Relaxed structures: Sr2FeO3Cl

The amount of N in Sr2FeO3Cl was varied, by putting it in place of one O atom (next to 1 Fe) in cells of 28 and 14 atoms. In each cell the atoms and the lattice relaxed.

Sr2FeO3Cl (P4/nmm), spin-polarized, relaxed in r2SCAN (VASP):
{"group": "P4/nmm", "origin": 2, "cell": {"a": 3.938, "c": 14.35}, "sites": [["Cl", "2c", 0.25, 0.25, 0.5758], ["Fe", "2c", 0.25, 0.25, 0.7939], ["O", "2c", 0.25, 0.25, 0.9255], ["O", "4f", 0.25, 0.75, 0.2292], ["Sr", "2c", 0.25, 0.25, 0.0972], ["Sr", "2c", 0.25, 0.25, 0.3435]]}

N substituting for O (next to 1 Fe) in Sr2FeO3Cl (P4/nmm), 8.33% N, spin-polarized, relaxed in r2SCAN (VASP):
28
Lattice="3.9341 -3.9341 0 3.9341 3.9341 0 -3.9341 0 14.3669" pbc="T T T"
O 1.967 0 1.082
N 5.901 0 1.157
Sr 3.934 -1.967 1.4
Sr 3.934 1.967 1.4
Fe 5.901 0 2.917
Fe 1.967 0 2.973
O 1.967 -1.959 3.297
O 0.008 0 3.297
O 3.926 0 3.297
O 1.967 1.959 3.297
Sr 3.934 -1.967 4.935
Sr 3.934 1.967 4.935
Cl 1.967 0 6.107
Cl 5.901 0 6.09
Cl 0 -1.967 8.27
Cl 0 1.967 8.27
Sr -1.967 0 9.425
Sr 1.967 0 9.421
O 1.967 -1.966 11.066
O 0.001 0 11.066
O 3.933 0 11.066
O 1.967 1.966 11.066
Fe 0 -1.967 11.395
Fe 0 1.967 11.395
Sr -1.967 0 12.984
Sr 1.967 0 12.968
O 0 -1.967 13.278
O 0 1.967 13.278

N substituting for O (next to 1 Fe) in Sr2FeO3Cl (P4/nmm), 8.33% N, spin-polarized, relaxed in PBEsol (VASP):
28
Lattice="3.8809 -3.8809 0 3.8809 3.8809 0 -3.8809 0 14.2448" pbc="T T T"
O 1.94 0 1.06
N 5.821 0 1.206
Sr 3.881 -1.94 1.398
Sr 3.881 1.94 1.398
Fe 1.94 0 2.946
Fe 5.821 0 2.924
O 1.94 -1.967 3.256
O -0.027 0 3.256
O 3.908 0 3.256
O 1.94 1.967 3.256
Sr 3.881 -1.94 4.891
Sr 3.881 1.94 4.891
Cl 1.94 0 6.03
Cl 5.821 0 6.032
Cl 0 -1.94 8.17
Cl 0 1.94 8.17
Sr -1.94 0 9.349
Sr 1.94 0 9.345
O 1.94 -1.938 10.979
O 0.003 0 10.979
O 3.878 0 10.979
O 1.94 1.938 10.979
Fe 0 -1.94 11.285
Fe 0 1.94 11.285
Sr -1.94 0 12.87
Sr 1.94 0 12.867
O 0 -1.94 13.186
O 0 1.94 13.186

N substituting for O (next to 1 Fe) in Sr2FeO3Cl (P4/nmm), 16.7% N, spin-polarized, relaxed in r2SCAN (VASP):
14
Lattice="-3.9333 0 0 0 -3.9333 0 0 0 14.361" pbc="T T T"
N -1.967 0 1.169
Sr 0 -1.967 1.41
Fe -1.967 0 2.912
O -1.967 -1.967 3.291
O 0 0 3.291
Sr 0 -1.967 4.928
Cl -1.967 0 6.093
Cl 0 -1.967 8.268
Sr -1.967 0 9.415
O -1.967 -1.967 11.061
O 0 0 11.061
Fe 0 -1.967 11.389
Sr -1.967 0 12.969
O 0 -1.967 13.27

N substituting for O (next to 1 Fe) in Sr2FeO3Cl (P4/nmm), 16.7% N, spin-polarized, relaxed in PBEsol (VASP):
14
Lattice="-3.8845 0 0 0 -3.8845 0 0 0 14.2043" pbc="T T T"
N -1.942 0 1.191
Sr 0 -1.942 1.407
Fe -1.942 0 2.909
O -1.942 -1.942 3.243
O 0 0 3.243
Sr 0 -1.942 4.871
Cl -1.942 0 5.991
Cl 0 -1.942 8.137
Sr -1.942 0 9.317
O -1.942 -1.942 10.945
O 0 0 10.945
Fe 0 -1.942 11.247
Sr -1.942 0 12.837
O 0 -1.942 13.146
